Relaxed structures: In4GaAlAs6

In In4GaAlAs6, every In atom was replaced by Sc, Y or Sb. Each began in the structure of In4GaAlAs6, and the atoms and the lattice relaxed within its symmetry.

Sc4GaAlAs6 (P3m1), held on the lattice of In4GaAlAs6, relaxed in PBEsol (GPAW):
{"group": "P3m1", "cell": {"a": 4.193, "c": 20.761}, "sites": [["Al", "1a", 0, 0, 0.6638], ["As", "1a", 0, 0, 0.125], ["As", "1a", 0, 0, 0.4683], ["As", "1a", 0, 0, 0.7828], ["As", "1b", "1/3", "2/3", 0.2954], ["As", "1b", "1/3", "2/3", 0.628], ["As", "1b", "1/3", "2/3", 0.9541], ["Ga", "1b", "1/3", "2/3", 0.5074], ["Sc", "1a", 0, 0, 0.3396], ["Sc", "1a", 0, 0, 0.9988], ["Sc", "1b", "1/3", "2/3", 0.1692], ["Sc", "1b", "1/3", "2/3", 0.8275]]}
